Relaxed structures: ScCd3InO6

In ScCd3InO6, one In atom in 4 was replaced by Zn or Pb. All runs used one cell of 44 atoms, in which the atoms and the lattice relaxed.

ScCd3InO6 (R3m), relaxed in HSE06:
{"group": "R3m", "cell": {"a": 3.498, "c": 45.48}, "sites": [["Cd", "3a", 0, 0, 0.2653], ["Cd", "3a", 0, 0, 0.7388], ["Cd", "3a", 0, 0, 0.8662], ["In", "3a", 0, 0, 0.002], ["O", "3a", 0, 0, 0.0896], ["O", "3a", 0, 0, 0.1818], ["O", "3a", 0, 0, 0.3134], ["O", "3a", 0, 0, 0.6905], ["O", "3a", 0, 0, 0.8023], ["O", "3a", 0, 0, 0.9143], ["Sc", "3a", 0, 0, 0.1358]]}

ScCd3InO6 (R3m), relaxed in HISS:
{"group": "R3m", "cell": {"a": 3.481, "c": 45.154}, "sites": [["Cd", "3a", 0, 0, 0.2653], ["Cd", "3a", 0, 0, 0.7387], ["Cd", "3a", 0, 0, 0.8662], ["In", "3a", 0, 0, 0.002], ["O", "3a", 0, 0, 0.0894], ["O", "3a", 0, 0, 0.182], ["O", "3a", 0, 0, 0.3135], ["O", "3a", 0, 0, 0.6904], ["O", "3a", 0, 0, 0.8023], ["O", "3a", 0, 0, 0.9144], ["Sc", "3a", 0, 0, 0.1358]]}

Zn substituting for In in ScCd3InO6 (R3m), 1 in 4, spin-polarized, relaxed in r2SCAN:
{"group": "R3m", "cell": {"a": 6.958, "c": 45.675}, "sites": [["Cd", "3a", 0, 0, 0.1338], ["Cd", "3a", 0, 0, 0.2616], ["Cd", "3a", 0, 0, 0.7344], ["Cd", "9b", 0.001, 0.5005, 0.1334], ["Cd", "9b", 0.0023, 0.5011, 0.7334], ["Cd", "9b", 0.1678, 0.3356, 0.5959], ["In", "9b", 0, 0.5, 0.998], ["O", "3a", 0, 0, 0.0862], ["O", "3a", 0, 0, 0.1977], ["O", "3a", 0, 0, 0.3092], ["O", "3a", 0, 0, 0.687], ["O", "3a", 0, 0, 0.818], ["O", "3a", 0, 0, 0.91], ["O", "9b", 0.0005, 0.5002, 0.6862], ["O", "9b", 0.0023, 0.5011, 0.0857], ["O", "9b", 0.1667, 0.3335, 0.5308], ["O", "9b", 0.1668, 0.3335, 0.1517], ["O", "9b", 0.1673, 0.3345, 0.6433], ["O", "9b", 0.1678, 0.3357, 0.2437], ["Sc", "3a", 0, 0, 0.8642], ["Sc", "9b", 0.1669, 0.3338, 0.198], ["Zn", "3a", 0, 0, 0.9978]]}

Zn substituting for In in ScCd3InO6 (R3m), 1 in 4, spin-polarized, relaxed in PBEsol:
{"group": "R3m", "cell": {"a": 6.93, "c": 45.57}, "sites": [["Cd", "3a", 0, 0, 0.2655], ["Cd", "3a", 0, 0, 0.7383], ["Cd", "3a", 0, 0, 0.8664], ["Cd", "9b", 0.0022, 0.5011, 0.7372], ["Cd", "9b", 0.1672, 0.3343, 0.2], ["Cd", "9b", 0.1677, 0.3355, 0.6001], ["In", "9b", 0, 0.5, 0.002], ["O", "3a", 0, 0, 0.09], ["O", "3a", 0, 0, 0.182], ["O", "3a", 0, 0, 0.3128], ["O", "3a", 0, 0, 0.6909], ["O", "3a", 0, 0, 0.8023], ["O", "3a", 0, 0, 0.9139], ["O", "9b", 0.0001, 0.5001, 0.1816], ["O", "9b", 0.0002, 0.5001, 0.8026], ["O", "9b", 0.0023, 0.5012, 0.6901], ["O", "9b", 0.0024, 0.5012, 0.0897], ["O", "9b", 0.1677, 0.3354, 0.647], ["O", "9b", 0.1679, 0.3357, 0.2476], ["Sc", "3a", 0, 0, 0.1358], ["Sc", "9b", 0.0004, 0.5002, 0.1353], ["Zn", "3a", 0, 0, 0.002]]}

Zn substituting for In in ScCd3InO6 (R3m), 1 in 4, spin-polarized, relaxed in r2SCAN+rVV10:
{"group": "R3m", "cell": {"a": 6.932, "c": 45.553}, "sites": [["Cd", "3a", 0, 0, 0.1338], ["Cd", "3a", 0, 0, 0.2616], ["Cd", "3a", 0, 0, 0.7344], ["Cd", "9b", 0.0011, 0.5006, 0.1333], ["Cd", "9b", 0.0026, 0.5013, 0.7333], ["Cd", "9b", 0.1679, 0.3359, 0.596], ["In", "9b", 0.1667, 0.3334, 0.3313], ["O", "3a", 0, 0, 0.0862], ["O", "3a", 0, 0, 0.1978], ["O", "3a", 0, 0, 0.3092], ["O", "3a", 0, 0, 0.687], ["O", "3a", 0, 0, 0.8179], ["O", "3a", 0, 0, 0.91], ["O", "9b", 0.0012, 0.5006, 0.6862], ["O", "9b", 0.0025, 0.5012, 0.0856], ["O", "9b", 0.1667, 0.3335, 0.5307], ["O", "9b", 0.1668, 0.3337, 0.1517], ["O", "9b", 0.1676, 0.3353, 0.6434], ["O", "9b", 0.1679, 0.3358, 0.2438], ["Sc", "3a", 0, 0, 0.8641], ["Sc", "9b", 0.1669, 0.3338, 0.198], ["Zn", "3a", 0, 0, 0.9979]]}

Zn substituting for In in ScCd3InO6 (R3m), 1 in 4, spin-polarized, relaxed in HISS (doubtful: this method may have relaxed the cell to another structure than the given one):
{"group": "R3m", "cell": {"a": 6.961, "c": 45.164}, "sites": [["Cd", "3a", 0, 0, 0.1341], ["Cd", "3a", 0, 0, 0.2607], ["Cd", "3a", 0, 0, 0.7343], ["Cd", "9b", 0.0005, 0.5003, 0.7349], ["Cd", "9b", 0.1669, 0.3337, 0.4672], ["Cd", "9b", 0.1671, 0.3341, 0.5951], ["In", "9b", 0.1668, 0.3337, 0.3309], ["O", "3a", 0, 0, 0.0858], ["O", "3a", 0, 0, 0.198], ["O", "3a", 0, 0, 0.3086], ["O", "3a", 0, 0, 0.6861], ["O", "3a", 0, 0, 0.8182], ["O", "3a", 0, 0, 0.9107], ["O", "9b", 0.1667, 0.3334, 0.531], ["O", "9b", 0.1667, 0.3334, 0.1514], ["O", "9b", 0.1673, 0.3345, 0.4191], ["O", "9b", 0.1678, 0.3357, 0.2441], ["O", "9b", 0.1699, 0.3398, 0.6435], ["O", "9b", 0.1776, 0.3551, 0.0206], ["Sc", "3a", 0, 0, 0.8644], ["Sc", "9b", 0.1669, 0.3339, 0.1977], ["Zn", "3a", 0, 0, 0.9923]]}

Pb substituting for In in ScCd3InO6 (R3m), 1 in 4, spin-polarized, relaxed in r2SCAN:
{"group": "R3m", "cell": {"a": 7.042, "c": 45.54}, "sites": [["Cd", "3a", 0, 0, 0.1337], ["Cd", "3a", 0, 0, 0.2611], ["Cd", "3a", 0, 0, 0.7349], ["Cd", "9b", 0.002, 0.501, 0.2605], ["Cd", "9b", 0.167, 0.3341, 0.4675], ["Cd", "9b", 0.1678, 0.3355, 0.0689], ["In", "9b", 0.0001, 0.5, 0.998], ["O", "3a", 0, 0, 0.0854], ["O", "3a", 0, 0, 0.1973], ["O", "3a", 0, 0, 0.3092], ["O", "3a", 0, 0, 0.6869], ["O", "3a", 0, 0, 0.8185], ["O", "3a", 0, 0, 0.9105], ["O", "9b", 0.0006, 0.5003, 0.8181], ["O", "9b", 0.0012, 0.5006, 0.91], ["O", "9b", 0.0137, 0.5069, 0.309], ["O", "9b", 0.1667, 0.3334, 0.5309], ["O", "9b", 0.1673, 0.3346, 0.4195], ["O", "9b", 0.1735, 0.3469, 0.0205], ["Pb", "3a", 0, 0, 0.998], ["Sc", "3a", 0, 0, 0.8643], ["Sc", "9b", 0.0004, 0.5002, 0.864]]}

Pb substituting for In in ScCd3InO6 (R3m), 1 in 4, spin-polarized, relaxed in PBEsol:
{"group": "R3m", "cell": {"a": 7.015, "c": 45.447}, "sites": [["Cd", "3a", 0, 0, 0.2652], ["Cd", "3a", 0, 0, 0.7387], ["Cd", "3a", 0, 0, 0.8663], ["Cd", "9b", 0.0007, 0.5004, 0.866], ["Cd", "9b", 0.0019, 0.501, 0.2644], ["Cd", "9b", 0.1676, 0.3352, 0.0728], ["In", "9b", 0.1667, 0.3334, 0.3353], ["O", "3a", 0, 0, 0.0896], ["O", "3a", 0, 0, 0.1815], ["O", "3a", 0, 0, 0.3131], ["O", "3a", 0, 0, 0.6907], ["O", "3a", 0, 0, 0.8027], ["O", "3a", 0, 0, 0.9144], ["O", "9b", 0, 0.5, 0.8024], ["O", "9b", 0.0015, 0.5008, 0.9139], ["O", "9b", 0.0112, 0.5056, 0.3127], ["O", "9b", 0.1668, 0.3336, 0.5152], ["O", "9b", 0.1674, 0.3349, 0.4234], ["O", "9b", 0.1724, 0.3448, 0.0245], ["Pb", "3a", 0, 0, 0.0019], ["Sc", "3a", 0, 0, 0.1358], ["Sc", "9b", 0.1669, 0.3337, 0.4694]]}

Pb substituting for In in ScCd3InO6 (R3m), 1 in 4, spin-polarized, relaxed in r2SCAN+rVV10:
{"group": "R3m", "cell": {"a": 7.018, "c": 45.402}, "sites": [["Cd", "3a", 0, 0, 0.2651], ["Cd", "3a", 0, 0, 0.7388], ["Cd", "3a", 0, 0, 0.8664], ["Cd", "9b", 0.0007, 0.5004, 0.8659], ["Cd", "9b", 0.0021, 0.5011, 0.2645], ["Cd", "9b", 0.1676, 0.3352, 0.0728], ["In", "9b", 0.1667, 0.3334, 0.3353], ["O", "3a", 0, 0, 0.0895], ["O", "3a", 0, 0, 0.1816], ["O", "3a", 0, 0, 0.3131], ["O", "3a", 0, 0, 0.6907], ["O", "3a", 0, 0, 0.8027], ["O", "3a", 0, 0, 0.9146], ["O", "9b", 0.0001, 0.5, 0.8024], ["O", "9b", 0.0014, 0.5007, 0.9139], ["O", "9b", 0.013, 0.5065, 0.3128], ["O", "9b", 0.1669, 0.3339, 0.5153], ["O", "9b", 0.1673, 0.3346, 0.4233], ["O", "9b", 0.1732, 0.3465, 0.0243], ["Pb", "3a", 0, 0, 0.0019], ["Sc", "3a", 0, 0, 0.1357], ["Sc", "9b", 0.1669, 0.3338, 0.4694]]}

Pb substituting for In in ScCd3InO6 (R3m), 1 in 4, spin-polarized, relaxed in HISS:
{"group": "R3m", "cell": {"a": 7.005, "c": 45.144}, "sites": [["Cd", "3a", 0, 0, 0.1338], ["Cd", "3a", 0, 0, 0.2611], ["Cd", "3a", 0, 0, 0.735], ["Cd", "9b", 0.0019, 0.5009, 0.2606], ["Cd", "9b", 0.167, 0.334, 0.4675], ["Cd", "9b", 0.1677, 0.3354, 0.0689], ["In", "9b", 0, 0.5, 0.9981], ["O", "3a", 0, 0, 0.0854], ["O", "3a", 0, 0, 0.1973], ["O", "3a", 0, 0, 0.3093], ["O", "3a", 0, 0, 0.6869], ["O", "3a", 0, 0, 0.8182], ["O", "3a", 0, 0, 0.9108], ["O", "9b", 0.0005, 0.5003, 0.8178], ["O", "9b", 0.001, 0.5005, 0.9102], ["O", "9b", 0.0111, 0.5056, 0.3092], ["O", "9b", 0.1667, 0.3334, 0.5309], ["O", "9b", 0.1671, 0.3343, 0.4194], ["O", "9b", 0.1722, 0.3444, 0.0203], ["Pb", "3a", 0, 0, 0.9981], ["Sc", "3a", 0, 0, 0.8643], ["Sc", "9b", 0.0004, 0.5002, 0.864]]}
